Relaxed structures: Ge7Si9

The amount of As in Ge7Si9 was varied, by putting it in place of one Ge atom (site 3 of 7) in cells of 48 and 16 atoms. In each cell the atoms and the lattice relaxed.

Ge7Si9 (P3m1), relaxed in r2SCAN (VASP):
{"group": "P3m1", "cell": {"a": 3.898, "c": 25.777}, "sites": [["Ge", "1a", 0, 0, 0.3547], ["Ge", "1a", 0, 0, 0.5174], ["Ge", "1a", 0, 0, 0.7679], ["Ge", "1a", 0, 0, 0.8633], ["Ge", "1b", "1/3", "2/3", 0.3884], ["Ge", "1b", "1/3", "2/3", 0.4836], ["Ge", "1b", "1/3", "2/3", 0.7341], ["Si", "1a", 0, 0, 0.0169], ["Si", "1a", 0, 0, 0.109], ["Si", "1a", 0, 0, 0.2611], ["Si", "1a", 0, 0, 0.611], ["Si", "1b", "1/3", "2/3", 0.1392], ["Si", "1b", "1/3", "2/3", 0.2313], ["Si", "1b", "1/3", "2/3", 0.6405], ["Si", "1b", "1/3", "2/3", 0.8949], ["Si", "1b", "1/3", "2/3", 0.9868]]}

As substituting for Ge (site 3 of 7) in Ge7Si9 (P3m1), 4.76% As, relaxed in r2SCAN (VASP):
{"group": "P31m", "cell": {"a": 6.765, "c": 25.716}, "sites": [["As", "1a", 0, 0, 0.734], ["Ge", "1a", 0, 0, 0.3877], ["Ge", "1a", 0, 0, 0.4831], ["Ge", "2b", "1/3", "2/3", 0.3881], ["Ge", "2b", "1/3", "2/3", 0.4837], ["Ge", "2b", "1/3", "2/3", 0.7328], ["Ge", "3c", 0, 0.6612, 0.7689], ["Ge", "3c", 0, 0.6664, 0.3542], ["Ge", "3c", 0, 0.6676, 0.8646], ["Ge", "3c", 0, 0.6676, 0.5173], ["Si", "1a", 0, 0, 0.1387], ["Si", "1a", 0, 0, 0.231], ["Si", "1a", 0, 0, 0.6392], ["Si", "1a", 0, 0, 0.8959], ["Si", "1a", 0, 0, 0.9878], ["Si", "2b", "1/3", "2/3", 0.1387], ["Si", "2b", "1/3", "2/3", 0.231], ["Si", "2b", "1/3", "2/3", 0.6397], ["Si", "2b", "1/3", "2/3", 0.8955], ["Si", "2b", "1/3", "2/3", 0.9875], ["Si", "3c", 0, 0.6661, 0.6113], ["Si", "3c", 0, 0.6665, 0.017], ["Si", "3c", 0, 0.6665, 0.2604], ["Si", "3c", 0, 0.6666, 0.1092]]}

As substituting for Ge (site 3 of 7) in Ge7Si9 (P3m1), 4.76% As, relaxed in PBE (GPAW):
{"group": "P31m", "cell": {"a": 6.834, "c": 25.979}, "sites": [["As", "1a", 0, 0, 0.2661], ["Ge", "1a", 0, 0, 0.5171], ["Ge", "1a", 0, 0, 0.6129], ["Ge", "2b", "1/3", "2/3", 0.2672], ["Ge", "2b", "1/3", "2/3", 0.5165], ["Ge", "2b", "1/3", "2/3", 0.6125], ["Ge", "3c", 0, 0.3323, 0.4826], ["Ge", "3c", 0, 0.3323, 0.1344], ["Ge", "3c", 0, 0.3336, 0.6467], ["Ge", "3c", 0, 0.3385, 0.2307], ["Si", "1a", 0, 0, 0.0113], ["Si", "1a", 0, 0, 0.1029], ["Si", "1a", 0, 0, 0.3608], ["Si", "1a", 0, 0, 0.7697], ["Si", "1a", 0, 0, 0.8617], ["Si", "2b", "1/3", "2/3", 0.0117], ["Si", "2b", "1/3", "2/3", 0.1034], ["Si", "2b", "1/3", "2/3", 0.3605], ["Si", "2b", "1/3", "2/3", 0.7698], ["Si", "2b", "1/3", "2/3", 0.8617], ["Si", "3c", 0, 0.3334, 0.8907], ["Si", "3c", 0, 0.3335, 0.7407], ["Si", "3c", 0, 0.3336, 0.9827], ["Si", "3c", 0, 0.3339, 0.3885]]}

As substituting for Ge (site 3 of 7) in Ge7Si9 (P3m1), 14.3% As, relaxed in r2SCAN (VASP):
16
Lattice="3.9246 0 0 -1.9623 -3.3988 0 0 0 -25.5909" pbc="T T T"
Si 0 -2.266 -25.259
Si 0 -2.266 -22.895
Ge 0 0 -22.128
Ge 0 0 -19.656
As 0 -2.266 -18.737
Si 0 -2.266 -16.343
Si 0 0 -15.679
Ge 0 0 -13.266
Ge 0 -2.266 -12.409
Ge 0 -2.266 -9.948
Ge 0 0 -9.086
Si 0 0 -6.67
Si 0 -2.266 -5.915
Si 0 -2.266 -3.539
Si 0 0 -2.785
Si 0 0 -0.411

As substituting for Ge (site 3 of 7) in Ge7Si9 (P3m1), 14.3% As, relaxed in PBE (GPAW):
16
Lattice="3.9675 0 0 -1.9838 -3.436 0 0 0 -25.8463" pbc="T T T"
Si 0 -2.291 -25.539
Si 0 -2.291 -23.159
Ge 0 0 -22.384
Ge 0 0 -19.868
As 0 -2.291 -18.921
Si 0 -2.291 -16.496
Si 0 0 -15.84
Ge 0 0 -13.398
Ge 0 -2.291 -12.524
Ge 0 -2.291 -10.027
Ge 0 0 -9.149
Si 0 0 -6.704
Si 0 -2.291 -5.955
Si 0 -2.291 -3.564
Si 0 0 -2.816
Si 0 0 -0.427
